Relaxed structures: HgZn3Se4

The amount of Al in HgZn3Se4 was varied, by putting it in place of one Hg atom (site 2 of 2) in cells of 48 and 32 atoms. In each cell the atoms and the lattice relaxed.

HgZn3Se4 (Cm), relaxed in r2SCAN:
{"group": "Cm", "cell": {"a": 13.586, "b": 4.079, "c": 14.226, "beta": 99.77}, "sites": [["Hg", "2a", 0.2419, 0.5, 0.6139], ["Hg", "2a", 0.2491, 0, 0.8824], ["Se", "2a", 0.0448, 0.5, 0.5886], ["Se", "2a", 0.052, 0, 0.8442], ["Se", "2a", 0.0632, 0, 0.3422], ["Se", "2a", 0.0706, 0.5, 0.0978], ["Se", "2a", 0.3113, 0.5, 0.4518], ["Se", "2a", 0.3173, 0, 0.7201], ["Se", "2a", 0.3175, 0, 0.2198], ["Se", "2a", 0.326, 0.5, 0.9879], ["Zn", "2a", 0.0028, 0.5, 0.25], ["Zn", "2a", 0.0083, 0, 0.007], ["Zn", "2a", 0.2476, 0, 0.3671], ["Zn", "2a", 0.2549, 0.5, 0.1332], ["Zn", "2a", 0.4944, 0.5, 0.4935], ["Zn", "2a", 0.4983, 0, 0.7505]]}

HgZn3Se4 (Cm), relaxed in PBEsol:
{"group": "Cm", "cell": {"a": 13.496, "b": 4.057, "c": 14.134, "beta": 99.8}, "sites": [["Hg", "2a", 0.2423, 0.5, 0.6142], ["Hg", "2a", 0.2493, 0, 0.8823], ["Se", "2a", 0.0453, 0.5, 0.5887], ["Se", "2a", 0.0522, 0, 0.8442], ["Se", "2a", 0.063, 0, 0.3421], ["Se", "2a", 0.0702, 0.5, 0.0977], ["Se", "2a", 0.3113, 0.5, 0.452], ["Se", "2a", 0.3172, 0, 0.7201], ["Se", "2a", 0.3174, 0, 0.2197], ["Se", "2a", 0.3256, 0.5, 0.9875], ["Zn", "2a", 0.0027, 0.5, 0.25], ["Zn", "2a", 0.0082, 0, 0.0069], ["Zn", "2a", 0.2475, 0, 0.3673], ["Zn", "2a", 0.2546, 0.5, 0.1332], ["Zn", "2a", 0.4947, 0.5, 0.4937], ["Zn", "2a", 0.4988, 0, 0.7505]]}

HgZn3Se4 (Cm), relaxed in r2SCAN+D4:
{"group": "Cm", "cell": {"a": 13.536, "b": 4.062, "c": 14.173, "beta": 99.76}, "sites": [["Hg", "2a", 0.2416, 0.5, 0.6137], ["Hg", "2a", 0.249, 0, 0.8824], ["Se", "2a", 0.0446, 0.5, 0.5886], ["Se", "2a", 0.0519, 0, 0.8442], ["Se", "2a", 0.0631, 0, 0.3422], ["Se", "2a", 0.0707, 0.5, 0.0979], ["Se", "2a", 0.3113, 0.5, 0.4516], ["Se", "2a", 0.3172, 0, 0.7201], ["Se", "2a", 0.3176, 0, 0.2198], ["Se", "2a", 0.3262, 0.5, 0.9881], ["Zn", "2a", 0.0028, 0.5, 0.2499], ["Zn", "2a", 0.0085, 0, 0.0071], ["Zn", "2a", 0.2475, 0, 0.3671], ["Zn", "2a", 0.255, 0.5, 0.1333], ["Zn", "2a", 0.4944, 0.5, 0.4935], ["Zn", "2a", 0.4984, 0, 0.7505]]}

Al substituting for Hg (site 2 of 2) in HgZn3Se4 (Cm), 16.7% Al, relaxed in r2SCAN:
48
Lattice="6.787 -6.114 0.0006 -6.787 -6.114 -0.0006 2.4667 0 -14.0098" pbc="T T T"
Se -2.032 -6.114 -13.853
Se 4.877 -8.022 -13.732
Se 4.877 -4.206 -13.732
Al 5.504 -6.114 -12.413
Hg -1.23 -8.101 -12.308
Hg -1.23 -4.127 -12.308
Se 7.895 -6.114 -11.912
Se 1.373 -8.154 -11.84
Se 1.373 -4.074 -11.84
Zn 1.927 -6.114 -10.564
Zn 1.781 -10.198 -10.514
Zn 1.781 -2.03 -10.514
Se 4.377 -6.114 -10.311
Se -2.62 -8.088 -10.102
Se -2.62 -4.14 -10.102
Hg 4.977 -8.208 -8.657
Hg 4.977 -4.02 -8.657
Hg -1.725 -6.114 -8.546
Se 0.922 -6.114 -8.288
Se 0.817 -10.197 -8.241
Se 0.817 -2.031 -8.241
Zn 1.312 -8.152 -6.929
Zn -5.487 -6.114 -6.909
Zn 1.312 -4.076 -6.929
Se 3.693 -8.143 -6.337
Se -3.109 -6.114 -6.28
Se 3.693 -4.085 -6.337
Zn -2.45 -8.169 -5.124
Zn 4.352 -6.114 -5.143
Zn -2.45 -4.059 -5.124
Se 0.003 -8.147 -4.802
Se 6.794 -6.114 -4.772
Se 0.003 -4.081 -4.802
Zn 0.604 -10.176 -3.512
Zn 0.598 -6.114 -3.511
Zn 0.604 -2.051 -3.512
Se 3.047 -6.114 -3.065
Se -3.751 -8.184 -3.037
Se -3.751 -4.044 -3.037
Zn -3.141 -6.114 -1.861
Zn 3.7 -8.128 -1.831
Zn 3.7 -4.1 -1.831
Se -0.667 -10.154 -1.36
Se -0.708 -6.114 -1.379
Se -0.667 -2.074 -1.36
Zn -0.07 -8.112 -0.073
Zn 6.654 -6.114 -0.125
Zn -0.07 -4.116 -0.073

Al substituting for Hg (site 2 of 2) in HgZn3Se4 (Cm), 16.7% Al, relaxed in PBEsol:
48
Lattice="6.7449 -6.0823 0.0024 -6.7449 -6.0823 -0.0024 2.4479 0 -13.9167" pbc="T T T"
Se -2.01 -6.082 -13.747
Se 4.841 -7.99 -13.643
Se 4.841 -4.175 -13.643
Al 5.469 -6.082 -12.316
Hg -1.224 -8.075 -12.238
Hg -1.224 -4.09 -12.238
Se 1.356 -8.112 -11.757
Se 7.862 -6.082 -11.817
Se 1.356 -4.053 -11.757
Zn 1.891 -6.082 -10.485
Zn 1.766 -10.145 -10.442
Zn 1.766 -2.019 -10.442
Se 4.33 -6.082 -10.21
Se -2.598 -8.049 -10.035
Se -2.598 -4.115 -10.035
Hg 4.949 -8.161 -8.603
Hg 4.949 -4.004 -8.603
Hg -1.733 -6.082 -8.499
Se 0.803 -10.143 -8.186
Se 0.887 -6.082 -8.228
Se 0.803 -2.021 -8.186
Zn 1.293 -8.108 -6.882
Zn -5.46 -6.082 -6.864
Zn 1.293 -4.056 -6.882
Se 3.668 -8.1 -6.31
Se -3.09 -6.082 -6.251
Se 3.668 -4.065 -6.31
Zn -2.433 -8.129 -5.098
Zn 4.327 -6.082 -5.117
Zn -2.433 -4.036 -5.098
Se 0.002 -8.105 -4.768
Se 0.002 -4.059 -4.768
Se 6.753 -6.082 -4.739
Zn 0.602 -10.124 -3.488
Zn 0.596 -6.082 -3.488
Zn 0.602 -2.04 -3.488
Se -3.725 -8.14 -3.02
Se 3.03 -6.082 -3.048
Se -3.725 -4.025 -3.02
Zn 3.685 -8.085 -1.822
Zn -3.114 -6.082 -1.85
Zn 3.685 -4.079 -1.822
Se -0.699 -6.082 -1.369
Se -0.656 -10.104 -1.348
Se -0.656 -2.061 -1.348
Zn -0.073 -8.07 -0.072
Zn 6.618 -6.082 -0.114
Zn -0.073 -4.094 -0.072

Al substituting for Hg (site 2 of 2) in HgZn3Se4 (Cm), 16.7% Al, relaxed in r2SCAN+D4:
48
Lattice="6.7615 -6.0894 0.0007 -6.7615 -6.0894 -0.0007 2.4574 0 -13.9578" pbc="T T T"
Se -2.026 -6.089 -13.804
Se 4.857 -7.992 -13.683
Se 4.857 -4.186 -13.683
Al 5.482 -6.089 -12.369
Hg -1.223 -8.066 -12.261
Hg -1.223 -4.112 -12.261
Se 7.865 -6.089 -11.869
Se 1.371 -8.122 -11.796
Se 1.371 -4.057 -11.796
Zn 1.771 -10.16 -10.477
Zn 1.92 -6.089 -10.525
Zn 1.771 -2.018 -10.477
Se 4.362 -6.089 -10.271
Se -2.612 -8.052 -10.064
Se -2.612 -4.127 -10.064
Hg 4.957 -8.175 -8.624
Hg 4.957 -4.003 -8.624
Hg -1.712 -6.089 -8.509
Se 0.924 -6.089 -8.257
Se 0.814 -10.156 -8.211
Se 0.814 -2.022 -8.211
Zn 1.306 -8.12 -6.903
Zn -5.467 -6.089 -6.883
Zn 1.306 -4.058 -6.903
Se 3.678 -8.11 -6.311
Se -3.099 -6.089 -6.254
Se 3.678 -4.069 -6.311
Zn -2.44 -8.136 -5.105
Zn 4.336 -6.089 -5.123
Zn -2.44 -4.042 -5.105
Se 0.003 -8.114 -4.785
Se 6.769 -6.089 -4.755
Se 0.003 -4.065 -4.785
Zn 0.602 -10.135 -3.499
Zn 0.597 -6.089 -3.498
Zn 0.602 -2.043 -3.499
Se 3.034 -6.089 -3.053
Se -3.738 -8.151 -3.026
Se -3.738 -4.028 -3.026
Zn -3.128 -6.089 -1.856
Zn 3.686 -8.096 -1.824
Zn 3.686 -4.083 -1.824
Se -0.665 -10.113 -1.356
Se -0.706 -6.089 -1.375
Se -0.665 -2.066 -1.356
Zn -0.069 -8.08 -0.074
Zn 6.627 -6.089 -0.124
Zn -0.069 -4.099 -0.074

Al substituting for Hg (site 2 of 2) in HgZn3Se4 (Cm), 25% Al, relaxed in r2SCAN:
32
Lattice="-6.7855 2.0296 -0.0026 0.0032 8.1291 -0.0293 2.4761 -4.0133 -14.0084" pbc="T T T"
Se -1.902 -1.848 -13.769
Se -1.945 1.992 -13.74
Al -1.313 0.07 -12.442
Hg -1.219 4.177 -12.237
Se 1.089 0.032 -11.932
Se 1.397 4.079 -11.885
Zn 1.866 -2.003 -10.583
Zn 1.768 2.045 -10.536
Se -2.476 0.133 -10.375
Se -2.647 4.064 -10.079
Hg -1.771 6.21 -8.731
Hg -1.771 2.123 -8.532
Se 0.895 -2.023 -8.312
Se 0.851 2.019 -8.247
Zn -5.442 6.115 -6.967
Zn -5.476 2.009 -6.924
Se -3.064 6.122 -6.376
Se -3.116 1.995 -6.263
Zn -2.426 4.085 -5.187
Zn -2.448 -0.028 -5.065
Se 0.01 -0.012 -4.782
Se 0.024 4.075 -4.836
Zn 0.624 2.046 -3.55
Zn 0.618 6.089 -3.527
Se -3.724 4.091 -3.097
Se -3.743 8.119 -2.997
Zn -3.088 2.081 -1.867
Zn -3.083 6.073 -1.815
Se -0.674 2.028 -1.407
Se -0.641 6.095 -1.36
Zn -0.063 0.031 -0.086
Zn -0.109 4.034 -0.103

Al substituting for Hg (site 2 of 2) in HgZn3Se4 (Cm), 25% Al, relaxed in PBEsol:
32
Lattice="-6.7476 2.0204 -0.0039 0.0012 8.0855 -0.0264 2.4589 -3.997 -13.9094" pbc="T T T"
Se -1.898 -1.862 -13.669
Se -1.941 1.985 -13.642
Al -1.305 0.06 -12.341
Hg -1.213 4.137 -12.166
Se 1.099 0.029 -11.835
Se 1.379 4.055 -11.792
Zn 1.841 -1.99 -10.5
Zn 1.755 2.032 -10.454
Se -2.471 0.114 -10.263
Se -2.625 4.038 -10.009
Hg -1.763 6.155 -8.67
Hg -1.759 2.091 -8.494
Se 0.868 -2.008 -8.247
Se 0.838 2.011 -8.181
Zn -5.451 2.003 -6.871
Zn -5.422 6.088 -6.913
Se -3.049 6.095 -6.348
Se -3.093 1.988 -6.241
Zn -2.411 4.068 -5.161
Zn -2.432 -0.022 -5.038
Se 0.021 4.056 -4.798
Se 0.01 -0.009 -4.745
Zn 0.619 2.038 -3.521
Zn 0.612 6.058 -3.498
Se -3.705 4.07 -3.082
Se -3.724 8.077 -2.982
Zn -3.069 2.071 -1.855
Zn -3.064 6.04 -1.805
Se -0.669 2.018 -1.394
Se -0.64 6.064 -1.348
Zn -0.066 0.032 -0.081
Zn -0.112 4.014 -0.098

Al substituting for Hg (site 2 of 2) in HgZn3Se4 (Cm), 25% Al, relaxed in r2SCAN+D4:
32
Lattice="-6.7597 2.0213 -0.0027 0.0027 8.0944 -0.032 2.4679 -3.9915 -13.9552" pbc="T T T"
Se -1.894 -1.835 -13.722
Se -1.936 1.996 -13.688
Al -1.308 0.076 -12.398
Hg -1.212 4.173 -12.186
Se 1.086 0.033 -11.889
Se 1.396 4.063 -11.844
Zn 1.858 -1.99 -10.545
Zn 1.758 2.035 -10.5
Se -2.466 0.143 -10.337
Se -2.639 4.051 -10.037
Hg -1.762 6.198 -8.703
Hg -1.765 2.118 -8.493
Se 0.895 -2.016 -8.283
Se 0.85 2.009 -8.218
Zn -5.458 1.999 -6.899
Zn -5.422 6.088 -6.944
Se -3.052 6.095 -6.356
Se -3.108 1.984 -6.234
Zn -2.415 4.069 -5.17
Zn -2.438 -0.031 -5.042
Se 0.01 -0.012 -4.765
Se 0.025 4.058 -4.822
Zn 0.623 2.038 -3.538
Zn 0.615 6.063 -3.517
Se -3.71 4.077 -3.088
Se -3.73 8.085 -2.987
Zn -3.075 2.075 -1.863
Zn -3.07 6.049 -1.807
Se -0.67 2.021 -1.404
Se -0.639 6.068 -1.359
Zn -0.063 0.031 -0.088
Zn -0.107 4.018 -0.102
